Relaxed structures: CaPtZnAl2

One point defect at a time was put into CaPtZnAl2: Al vacancy; Pt vacancy; O interstitial. The perfect cell has 25 atoms. Its lattice was held, and the atoms relaxed.

CaPtZnAl2 (I4mm), relaxed in r2SCAN+D3(BJ)-ATM:
{"group": "I4mm", "cell": {"a": 4.129, "c": 11.026}, "sites": [["Al", "4b", 0, 0.5, 0.2467], ["Ca", "2a", 0, 0, 0.9977], ["Pt", "2a", 0, 0, 0.6212], ["Zn", "2a", 0, 0, 0.3922]]}

A neutral Al vacancy in CaPtZnAl2 (I4mm), 25-atom cell, relaxed in r2SCAN:
24
Lattice="-6.2237 2.0746 5.5288 6.2237 -2.0746 5.5288 2.0746 6.2237 5.5288" pbc="T T T"
Ca 0 0 0.005
Al 2.072 -0.006 2.804
Al -0.005 2.085 2.839
Pt 0 0 4.192
Ca 2.086 2.055 5.49
Ca -2.1 2.036 5.553
Zn 0 0 6.729
Zn 4.192 0.037 6.69
Zn 0.032 4.139 6.744
Zn 4.106 4.112 6.69
Zn -4.181 4.159 6.744
Al 2.087 -0.008 8.341
Al 4.149 2.075 8.349
Al 0.003 6.23 8.332
Al 0.021 2.072 8.354
Al 2.079 4.138 8.368
Pt -2.071 2.083 9.676
Pt 2.101 2.058 9.748
Pt 6.197 2.091 9.748
Pt -2.078 6.215 9.676
Ca -0.011 4.169 11.019
Ca 4.174 4.188 11.082
Al 2.054 4.152 13.883
Al -0.012 6.231 13.87

A neutral Al vacancy in CaPtZnAl2 (I4mm), 25-atom cell, relaxed in PBEsol:
24
Lattice="-6.1815 2.0605 5.5289 6.1815 -2.0605 5.5289 2.0605 6.1815 5.5289" pbc="T T T"
Al 2.063 0.011 2.8
Al -0.006 2.068 2.83
Pt 0 0 4.206
Ca -2.086 2.014 5.539
Ca 2.067 2.045 5.499
Zn 0 0 6.727
Zn 4.157 0.029 6.688
Zn -4.136 4.132 6.735
Zn 0.015 4.11 6.735
Zn 4.085 4.092 6.688
Al 2.071 -0.021 8.35
Al 4.121 2.06 8.342
Al -0.002 6.17 8.329
Al 0.01 2.069 8.354
Al 2.066 4.113 8.359
Pt -2.061 2.099 9.693
Pt -2.06 6.143 9.693
Pt 2.084 2.045 9.753
Pt 6.158 2.076 9.753
Ca -0.007 4.136 11.028
Ca 0 0 11.056
Ca 4.147 4.167 11.068
Al 2.05 4.112 13.882
Al -0.01 6.203 13.879

A neutral Al vacancy in CaPtZnAl2 (I4mm), 25-atom cell, relaxed in r2SCAN+D3(BJ)-ATM:
24
Lattice="-6.193 2.0643 5.513 6.193 -2.0643 5.513 2.0643 6.193 5.513" pbc="T T T"
Ca 0 0 0.003
Al 2.059 -0.004 2.789
Al -0.003 2.074 2.825
Pt 0 0 4.189
Ca -2.089 2.023 5.538
Ca 2.071 2.046 5.48
Zn 0 0 6.716
Zn 4.172 0.036 6.669
Zn -4.149 4.138 6.729
Zn 0.02 4.12 6.729
Zn 4.086 4.093 6.669
Al 2.079 -0.014 8.317
Al 0.022 2.064 8.328
Al 4.129 2.064 8.317
Al 2.068 4.119 8.338
Al 0.006 6.197 8.302
Pt -2.063 2.091 9.647
Pt -2.066 6.166 9.647
Pt 2.095 2.047 9.726
Pt 6.163 2.082 9.726
Ca -0.006 4.147 10.993
Ca 4.153 4.17 11.051
Al 2.042 4.129 13.841
Al -0.014 6.207 13.83

A neutral Pt vacancy in CaPtZnAl2 (I4mm), 25-atom cell, relaxed in r2SCAN:
{"group": "I4", "cell": {"a": 9.278, "c": 11.058}, "sites": [["Al", "4b", 0, 0.5, 0.3526], ["Al", "8c", 0.0955, 0.1912, 0.8528], ["Al", "8c", 0.0993, 0.2051, 0.3566], ["Ca", "2a", 0, 0, 0.5945], ["Ca", "8c", 0.0976, 0.6992, 0.1027], ["Pt", "8c", 0.1084, 0.6956, 0.4762], ["Zn", "2a", 0, 0, 0.2225], ["Zn", "8c", 0.1005, 0.7021, 0.7057]]}

A neutral Pt vacancy in CaPtZnAl2 (I4mm), 25-atom cell, relaxed in PBEsol:
{"group": "I4", "cell": {"a": 9.215, "c": 11.058}, "sites": [["Al", "4b", 0, 0.5, 0.3527], ["Al", "8c", 0.0952, 0.191, 0.8548], ["Al", "8c", 0.0989, 0.2034, 0.3553], ["Ca", "2a", 0, 0, 0.5947], ["Ca", "8c", 0.098, 0.6978, 0.1024], ["Pt", "8c", 0.1071, 0.6966, 0.4776], ["Zn", "2a", 0, 0, 0.2146], ["Zn", "8c", 0.1008, 0.7026, 0.7058]]}

A neutral Pt vacancy in CaPtZnAl2 (I4mm), 25-atom cell, relaxed in r2SCAN+D3(BJ)-ATM:
{"group": "I4", "cell": {"a": 9.232, "c": 11.026}, "sites": [["Al", "4b", 0, 0.5, 0.3523], ["Al", "8c", 0.0954, 0.1909, 0.8532], ["Al", "8c", 0.0992, 0.2045, 0.3558], ["Ca", "2a", 0, 0, 0.5947], ["Ca", "8c", 0.0976, 0.6993, 0.1027], ["Pt", "8c", 0.108, 0.6958, 0.4768], ["Zn", "2a", 0, 0, 0.2205], ["Zn", "8c", 0.1004, 0.7023, 0.7061]]}

A neutral O interstitial in CaPtZnAl2 (I4mm), 25-atom cell, relaxed in r2SCAN:
26
Lattice="-6.2237 2.0746 5.5288 6.2237 -2.0746 5.5288 2.0746 6.2237 5.5288" pbc="T T T"
Ca 0 0 0.057
Al 2.019 -0.041 2.901
Al 0.032 2.051 2.887
Pt 0 0 4.303
Ca 2.081 2.057 5.621
Ca -2.07 2.155 5.632
Zn 0.085 4.146 6.718
Zn -4.235 4.152 6.718
Zn 0 0 6.807
Zn 4.188 -0.025 6.764
O -2.075 4.149 6.776
Zn 4.111 4.174 6.764
Al 4.149 2.075 8.346
Al 2.111 -0.009 8.38
Al 0.006 2.033 8.42
Al 2.043 4.172 8.416
Al 0.055 6.264 8.43
Al -2.075 4.149 8.543
Pt 2.071 2.072 9.715
Pt 6.227 2.077 9.715
Pt -2.095 2.063 9.757
Pt -2.054 6.235 9.757
Ca -0.007 4.167 11.15
Ca 4.144 4.069 11.161
Al 2.069 4.191 13.949
Al -0.037 6.232 13.908

A neutral O interstitial in CaPtZnAl2 (I4mm), 25-atom cell, relaxed in PBEsol:
26
Lattice="-6.1815 2.0605 5.5289 6.1815 -2.0605 5.5289 2.0605 6.1815 5.5289" pbc="T T T"
Ca 0 0 0.051
Al 2.011 -0.033 2.896
Al 0.024 2.041 2.889
Pt 0 0 4.311
Ca 2.07 2.041 5.619
Ca -2.056 2.137 5.629
Zn -4.218 4.125 6.719
Zn 0.097 4.117 6.719
Zn 0 0 6.8
Zn 4.159 -0.025 6.76
O -2.06 4.121 6.762
Zn 4.083 4.146 6.76
Al 4.121 2.06 8.349
Al 2.096 -0.007 8.373
Al 0.002 2.025 8.413
Al 2.036 4.141 8.418
Al 0.05 6.214 8.424
Al -2.06 4.121 8.542
Pt 2.053 2.055 9.732
Pt 6.189 2.066 9.732
Pt -2.08 2.044 9.774
Pt -2.041 6.198 9.774
Ca -0.01 4.14 11.148
Ca 4.117 4.044 11.158
Al 2.058 4.156 13.942
Al -0.035 6.188 13.902

A neutral O interstitial in CaPtZnAl2 (I4mm), 25-atom cell, relaxed in r2SCAN+D3(BJ)-ATM:
26
Lattice="-6.193 2.0643 5.513 6.193 -2.0643 5.513 2.0643 6.193 5.513" pbc="T T T"
Ca 0 0 0.058
Al 2.01 -0.039 2.887
Al 0.031 2.043 2.875
Pt 0 0 4.295
Ca 2.071 2.047 5.607
Ca -2.06 2.136 5.614
Zn 4.168 -0.024 6.747
Zn -4.213 4.132 6.703
Zn 0.084 4.126 6.703
Zn 4.089 4.153 6.747
Zn 0 0 6.79
O -2.064 4.129 6.753
Al 2.101 -0.009 8.349
Al 4.129 2.064 8.319
Al 0.006 2.023 8.392
Al 2.033 4.151 8.388
Al 0.055 6.232 8.4
Al -2.064 4.129 8.519
Pt -2.085 2.051 9.735
Pt 2.06 2.061 9.694
Pt 6.197 2.067 9.694
Pt -2.043 6.206 9.735
Ca -0.006 4.146 11.12
Ca 4.124 4.057 11.127
Al 2.059 4.17 13.905
Al -0.037 6.202 13.862
